Relaxed structures: Ga8Te2Se5S

In Ga8Te2Se5S, one Te atom in 4 (site 2 of 2) was replaced by Cl, As or Bi. All runs used one cell of 32 atoms, in which the atoms and the lattice relaxed.

Ga8Te2Se5S (P1), relaxed in r2SCAN+D3(BJ):
32
Lattice="-1.2799 3.8197 6.4882 1.2798 3.8197 -6.4882 -16.5842 1.91 0.0856" pbc="T T T"
Ga -4.242 3.817 -5.333
Ga -1.855 3.817 -4.863
S -14.057 5.733 -3.91
Se -5.772 3.816 -3.385
Te -9.362 5.733 -2.986
Se -1.185 3.816 -2.483
Ga -4.88 1.907 -2.083
Ga -4.88 5.727 -2.083
Ga -2.494 1.907 -1.612
Ga -13.513 5.733 -1.598
Ga -2.494 5.727 -1.612
Ga -11.143 5.733 -1.101
Se -14.822 3.823 -0.693
Se -14.822 7.643 -0.693
Se -6.419 1.906 -0.142
Se -6.419 5.726 -0.142
Te -10.035 3.823 0.258
Te -10.035 7.643 0.258
Se -1.818 1.907 0.768
Se -1.818 5.726 0.768
Ga -5.521 3.817 1.156
Ga -3.135 3.817 1.626
Ga -14.171 3.823 1.724
Ga -14.171 7.643 1.724
Ga -11.786 3.823 2.171
Ga -11.786 7.642 2.171
S -15.337 5.733 2.579
Se -7.052 3.816 3.103
Te -10.642 5.733 3.502
Se -2.465 3.816 4.005
Ga -14.792 5.733 4.89
Ga -12.423 5.733 5.388

Ga8Te2Se5S (P1), relaxed in rVV10:
32
Lattice="-1.3046 3.9112 6.6465 1.3058 3.9109 -6.6461 -16.5453 1.953 0.1601" pbc="T T T"
Ga -4.234 3.908 -5.444
Ga -1.799 3.908 -4.966
S -14.055 5.869 -3.943
Se -5.797 3.908 -3.445
Te -9.274 5.867 -3.01
Se -1.114 3.907 -2.53
Ga -4.885 1.953 -2.113
Ga -4.885 5.864 -2.113
Ga -2.452 1.953 -1.636
Ga -13.502 5.867 -1.583
Ga -2.451 5.864 -1.636
Ga -11.085 5.867 -1.074
Se -14.838 3.913 -0.653
Se -14.838 7.824 -0.653
Se -6.46 1.951 -0.124
Se -6.459 5.862 -0.124
Te -9.963 3.912 0.314
Te -9.962 7.823 0.314
Se -1.758 1.951 0.802
Se -1.757 5.862 0.802
Ga -5.539 3.908 1.203
Ga -3.104 3.908 1.68
Ga -14.177 3.912 1.826
Ga -14.176 7.823 1.826
Ga -11.742 3.911 2.277
Ga -11.742 7.822 2.278
S -15.36 5.869 2.704
Se -7.102 3.908 3.201
Te -10.58 5.867 3.636
Se -2.419 3.907 4.116
Ga -14.807 5.868 5.064
Ga -12.39 5.867 5.572

Cl substituting for Te (site 2 of 2) in Ga8Te2Se5S (P1), 1 in 4, relaxed in r2SCAN+D3(BJ):
32
Lattice="-1.2774 3.8187 6.4807 1.2749 3.7653 -6.4497 -16.5633 1.9022 0.0871" pbc="T T T"
Ga -4.237 3.766 -5.302
Ga -1.847 3.776 -4.837
S -13.98 5.656 -3.844
Se -5.777 3.797 -3.368
Cl -9.819 5.624 -3.018
Se -1.155 3.793 -2.468
Ga -4.865 1.895 -2.083
Ga -4.862 5.683 -2.057
Ga -2.478 1.899 -1.613
Ga -2.473 5.689 -1.59
Ga -13.515 5.7 -1.528
Ga -11.177 5.699 -0.88
Se -14.819 3.79 -0.669
Se -14.83 7.597 -0.668
Se -6.4 1.909 -0.145
Se -6.422 5.699 -0.14
Te -9.908 3.755 0.295
Te -9.883 7.608 0.301
Se -1.8 1.912 0.762
Se -1.787 5.705 0.784
Ga -5.508 3.81 1.161
Ga -3.119 3.813 1.628
Ga -14.176 3.819 1.727
Ga -14.166 7.572 1.719
Ga -11.776 3.932 2.096
Ga -11.765 7.428 2.072
S -15.324 5.7 2.597
Se -7.046 3.814 3.097
Te -10.536 5.684 3.564
Se -2.433 3.822 3.998
Ga -14.775 5.726 4.896
Ga -12.393 5.708 5.402

Cl substituting for Te (site 2 of 2) in Ga8Te2Se5S (P1), 1 in 4, relaxed in rVV10:
32
Lattice="-1.2973 3.8969 6.6168 1.3048 3.8846 -6.6081 -16.5664 1.9293 0.1462" pbc="T T T"
Ga -4.234 3.872 -5.414
Ga -1.795 3.88 -4.942
S -14.037 5.814 -3.911
Se -5.818 3.897 -3.436
Cl -9.707 5.81 -3.071
Se -1.095 3.887 -2.518
Ga -4.886 1.942 -2.123
Ga -4.882 5.831 -2.107
Ga -2.449 1.943 -1.642
Ga -13.543 5.817 -1.561
Ga -2.444 5.832 -1.628
Ga -11.129 5.814 -0.916
Se -14.878 3.878 -0.662
Se -14.864 7.77 -0.651
Se -6.444 1.945 -0.13
Se -6.468 5.836 -0.141
Te -9.828 3.841 0.321
Te -9.841 7.794 0.327
Se -1.754 1.943 0.789
Se -1.733 5.837 0.8
Ga -5.534 3.899 1.198
Ga -3.093 3.897 1.671
Ga -14.221 3.891 1.8
Ga -14.216 7.761 1.808
Ga -11.742 4.011 2.181
Ga -11.744 7.635 2.192
S -15.377 5.834 2.693
Se -7.117 3.889 3.175
Te -10.471 5.824 3.681
Se -2.398 3.892 4.097
Ga -14.817 5.832 5.047
Ga -12.381 5.83 5.55

As substituting for Te (site 2 of 2) in Ga8Te2Se5S (P1), 1 in 4, relaxed in r2SCAN+D3(BJ):
32
Lattice="-1.2708 3.8002 6.4581 1.2687 3.792 -6.4537 -16.3468 1.9024 0.1075" pbc="T T T"
Ga -4.212 3.791 -5.303
Ga -1.824 3.793 -4.835
Ga -10.301 3.936 -4.187
S -13.891 5.693 -3.87
Se -5.746 3.8 -3.369
As -9.228 5.692 -2.954
Se -1.143 3.799 -2.468
Ga -4.844 1.899 -2.079
Ga -4.848 5.696 -2.073
Ga -2.457 1.9 -1.607
Ga -13.29 5.695 -1.572
Ga -2.46 5.695 -1.603
Ga -10.884 5.695 -1.217
Se -14.619 3.804 -0.662
Se -14.617 7.586 -0.659
Se -6.371 1.901 -0.142
Se -6.385 5.697 -0.145
Te -9.867 3.812 0.286
Te -9.871 7.579 0.288
Se -1.777 1.901 0.764
Se -1.772 5.698 0.766
Ga -5.481 3.803 1.153
Ga -3.093 3.801 1.621
Ga -13.946 3.79 1.748
Ga -13.948 7.605 1.751
Ga -11.571 3.657 2.268
S -15.128 5.697 2.586
Se -7.016 3.799 3.087
Te -10.475 5.696 3.49
Se -2.412 3.801 3.989
Ga -14.6 5.701 4.888
Ga -12.232 5.701 5.389

As substituting for Te (site 2 of 2) in Ga8Te2Se5S (P1), 1 in 4, relaxed in rVV10:
32
Lattice="-1.2943 3.8891 6.6099 1.293 3.8807 -6.6052 -16.3882 1.9453 0.1623" pbc="T T T"
Ga -4.223 3.88 -5.412
Ga -1.786 3.882 -4.937
Ga -10.29 4.029 -4.244
S -13.955 5.825 -3.917
Se -5.795 3.889 -3.432
As -9.186 5.824 -2.985
Se -1.09 3.887 -2.515
Ga -4.869 1.943 -2.112
Ga -4.873 5.829 -2.106
Ga -2.433 1.944 -1.634
Ga -13.343 5.828 -1.569
Ga -2.436 5.828 -1.629
Ga -10.886 5.827 -1.212
Se -14.705 3.893 -0.637
Se -14.704 7.764 -0.635
Se -6.433 1.944 -0.129
Se -6.445 5.829 -0.132
Te -9.855 3.9 0.328
Te -9.857 7.755 0.329
Se -1.734 1.945 0.792
Se -1.729 5.83 0.795
Ga -5.517 3.89 1.196
Ga -3.079 3.89 1.671
Ga -14.01 3.879 1.832
Ga -14.011 7.781 1.835
Ga -11.584 3.738 2.363
S -15.22 5.83 2.691
Se -7.09 3.887 3.175
Te -10.47 5.829 3.607
Se -2.383 3.889 4.093
Ga -14.682 5.833 5.04
Ga -12.263 5.832 5.552

Bi substituting for Te (site 2 of 2) in Ga8Te2Se5S (P1), 1 in 4, spin-polarized, relaxed in r2SCAN+D3(BJ):
32
Lattice="-1.2703 3.8012 6.4321 1.2699 3.8013 -6.4322 -16.7524 1.9016 0.0263" pbc="T T T"
Ga -4.267 3.803 -5.301
Ga -1.881 3.8 -4.829
Ga -10.697 3.905 -4.264
S -14.28 5.707 -3.949
Se -5.804 3.793 -3.37
Bi -9.159 5.707 -2.949
Se -1.203 3.796 -2.462
Ga -4.904 1.897 -2.068
Ga -4.902 5.698 -2.076
Ga -13.684 5.708 -1.658
Ga -2.518 1.897 -1.601
Ga -2.518 5.698 -1.605
Ga -11.293 5.708 -1.267
Se -14.992 3.806 -0.75
Se -14.993 7.609 -0.75
Se -6.465 1.895 -0.156
Se -6.449 5.697 -0.149
Te -10.202 3.826 0.215
Te -10.201 7.59 0.215
Se -1.821 1.897 0.763
Se -1.83 5.697 0.761
Ga -5.538 3.791 1.13
Ga -3.154 3.794 1.603
Ga -14.339 3.796 1.658
Ga -14.339 7.618 1.657
Ga -11.967 3.706 2.169
S -15.504 5.707 2.498
Se -7.074 3.8 3.063
Te -10.803 5.708 3.4
Se -2.473 3.797 3.969
Ga -14.945 5.707 4.794
Ga -12.574 5.707 5.294

Bi substituting for Te (site 2 of 2) in Ga8Te2Se5S (P1), 1 in 4, spin-polarized, relaxed in rVV10:
32
Lattice="-1.2958 3.8926 6.588 1.2964 3.8924 -6.5878 -16.7283 1.945 0.0994" pbc="T T T"
Ga -4.265 3.895 -5.413
Ga -1.83 3.891 -4.932
Ga -10.641 3.998 -4.312
S -14.287 5.843 -3.981
Se -5.833 3.885 -3.431
Bi -9.069 5.84 -2.97
Se -1.136 3.885 -2.509
Ga -4.915 1.943 -2.096
Ga -4.906 5.835 -2.104
Ga -2.482 1.942 -1.623
Ga -13.688 5.844 -1.64
Ga -2.475 5.834 -1.628
Ga -11.246 5.844 -1.243
Se -15.023 3.894 -0.713
Se -15.025 7.794 -0.713
Se -6.517 1.939 -0.141
Se -6.496 5.834 -0.134
Te -10.134 3.919 0.273
Te -10.132 7.769 0.276
Se -1.766 1.942 0.796
Se -1.774 5.832 0.795
Ga -5.563 3.879 1.174
Ga -3.13 3.885 1.655
Ga -14.359 3.889 1.755
Ga -14.358 7.795 1.755
Ga -11.936 3.79 2.276
S -15.544 5.843 2.624
Se -7.129 3.891 3.158
Te -10.745 5.841 3.529
Se -2.434 3.889 4.077
Ga -14.965 5.842 4.967
Ga -12.543 5.842 5.478
